Crystal record: RbNaCuAs (Ama2)

RbNaCuAs was modelled from RbKCuAs (Ama2) by replacing K by Na.

Method
We optimised the atoms and lattice with plane-wave PBEsol in VASP, keeping the symmetry. We then ran the hybrid HSE06 (VASP) on the result. For comparison we relaxed it with the machine-learned potential PET-OMat-S and r2SCAN (GPAW).

Computing times, on virtual CPUs of a shared AMD EPYC server
Method | k-points | One run
PBEsol (VASP) | 4×4×4 | not given
r2SCAN (GPAW) | 4×4×4 | 8.3 min on 6 CPUs
HSE06 (VASP) | 3×3×3 | not given
DD-r2SCANH (VASP) | 3×3×3 | not given
PET-OMat-S | n/a | under 1 s on 1 CPU
One run is the wall time to compute the 8-atom cell from scratch, at fixed geometry with those k-points, plus any analysis of its bands, orbitals and charges, which differs between methods. One run of DD-r2SCANH (VASP) leaves out the run for its permittivity.

Properties
Band gap (eV): PBEsol gives 0.72, HSE06 gives 1.40, r2SCAN gives 1.06
Formation energy (eV/atom): PBEsol gives −0.253, PET-OMat-S gives −0.283
Volume per atom (Å³): PBEsol gives 26.02, PET-OMat-S gives 27.25, r2SCAN gives 26.76
Bulk modulus (GPa): PBEsol gives 24
Harmonic-mean electron mass (m_e): PBEsol gives 0.263
Harmonic-mean hole mass (m_e): PBEsol gives 0.94
Shear modulus (GPa): PBEsol gives 5
Debye temperature from elasticity (K): PBEsol gives 134

In PBEsol the gap is indirect; the valence edge is mainly As p and Cu d; the conduction edge is mainly Cu d, As s and Na s. TM in the program VASP has no result, as its relaxation didn't settle in 14 steps.

Stability
At 0 K, PBEsol finds no imaginary vibration at the zone centre, though PBEsol in the program GPAW finds almost no stiffness against one strain.

Structure
The crystal is orthorhombic (Ama2). Its primitive cell in POSCAR format:
RbNaCuAs
1.0
5.7336 0 0
0 3.7148 4.8857
0 -3.7148 4.8857
Na Cu As Rb
2 2 2 2
Direct
0.25 0.5103 0.815
0.75 0.815 0.5103
0 0.3208 0.3208
0.5 0.3208 0.3208
0.25 0.0948 0.5823
0.75 0.5823 0.0948
0.25 0.8526 0.1524
0.75 0.1524 0.8526